Crystal record: Ru2MoSi6 (I4/mmm)

This crystal was modelled from W2MoSi6 (I4/mmm; itself made from WSi2 by substitution) by replacing W by Ru.

Structure relaxed by r2SCAN in the program VASP. Relaxed separately: PBEsol (VASP) and the machine-learned potential MACE-MPA-0.

Computing times, on virtual CPUs of a shared Intel Xeon server
Method | k-points | One run
r2SCAN (VASP) | 9×9×9 | 4.7 min on 1 CPU
PBEsol (VASP) | 9×9×9 | 2 min on 1 CPU
SCAN (VASP) | 9×9×9 | 6 min on 1 CPU
MACE-MPA-0 | n/a | under 1 s on 1 CPU
One run is the wall time to compute the 9-atom cell from scratch, at fixed geometry with those k-points, plus any analysis of its bands, orbitals and charges, which differs between methods.

A machine-learned potential finds that this structure, once disturbed, distorts and gains at least 28 meV per atom. The density of states is a broadened average over interpolated bands, and can be 20% or more from the value at the Fermi level itself.

Property | r2SCAN | PBEsol | MACE-MPA-0
Formation energy (eV/atom) | −0.286 | −0.423 | −0.320
Volume per atom (Å³) | 13.14 | 13.05 | 13.16
Bulk modulus (GPa) | n/a | n/a | 195
Density of states at E_F (states/eV per atom) | 0.41 | 0.52 | n/a

It has no band gap in r2SCAN.

At 0 K, MACE-MPA-0 finds a vibration that is very soft or unstable.

The crystal is tetragonal (I4/mmm). Its primitive cell in extended XYZ format, in Å:
9
Lattice="0 -3.2249 0 -3.2249 0 0 1.6125 -1.6125 -11.368" pbc="T T T"
Si -1.612 -1.612 -8.777
Si -1.612 -1.612 -6.336
Si 0 -3.225 -5.032
Si 0 -3.225 -2.591
Si -1.612 -1.612 -1.289
Si 0 -3.225 -10.079
Mo 0 0 0
Ru 0 -3.225 -7.54
Ru -1.612 -1.612 -3.827